Monoclinic Ba4Pb2Bi5 from first principles

Ba4Pb2Bi5 was modelled from Ba4Sn2Bi5 (P2/m) by replacing Sn by Pb.

We optimised the atoms and lattice with plane-wave r2SCAN, keeping the symmetry. For comparison we relaxed it with the hybrid HISS, PBEsol and the machine-learned potential PET-OMat-S.

Computing times, on virtual CPUs of a shared Intel Xeon server
Method | k-points | One run
r2SCAN | 4×7×4 | 3.4 min on 2 CPUs
PBEsol | 4×7×4 | 3.9 min on 1 CPU
r2SCAN+rVV10+SOC | 4×7×4 | 4.5 min on 6 CPUs
HISS | 4×7×4 | 2.2 min on 16 CPUs
PET-OMat-S | n/a | under 1 s on 1 CPU
One run is the wall time to compute the 11-atom cell from scratch, at fixed geometry with those k-points, plus any analysis of its bands, orbitals and charges, which differs between methods.

r2SCAN: This metal's shear constants change too much with the k-mesh or smearing to give. HISS tends to make a metal's bands too wide and its moments too large, so a GGA is often nearer to measurement. HISS is a doubly range-separated hybrid on PBE, with exact exchange only at middle range. The density of states is a broadened average over interpolated bands, and can be 20% or more from the value at the Fermi level itself.

{"space_group": "P2/m (No. 10)", "abc_angstrom": [8.387, 5.138, 10.034], "angles": [90, 94.27, 90], "sites": [["Pb", "2n", 0.4134, 0.5, 0.3628], ["Ba", "2m", 0.2516, 0, 0.6045], ["Ba", "2m", 0.2668, 0, 0.1247], ["Bi", "1b", 0, 0.5, 0], ["Bi", "2n", 0.0431, 0.5, 0.3371], ["Bi", "2n", 0.6382, 0.5, 0.1182]]}

Property | r2SCAN | HISS | PBEsol | PET-OMat-S
Formation energy (eV/atom) | −0.784 | n/a | −0.671 | −0.631
Volume per atom (Å³) | 39.20 | 38.69 | 37.34 | 40.04
Bulk modulus (GPa) | 32 | n/a | 34 | 28
Density of states within 0.4 eV of E_F (states/eV per atom) | 0.47 | 0.37 | 0.50 | n/a
Shear modulus (GPa) | n/a | n/a | 16 | 12
Debye temperature from elasticity (K) | n/a | n/a | 138 | 120

It has no band gap in r2SCAN, and the states at the Fermi level are mainly Bi p and Pb p. It has none in HISS either.

At 0 K, PBEsol finds no imaginary vibration at the zone centre, though PET-OMat-S finds a vibration that is very soft or unstable.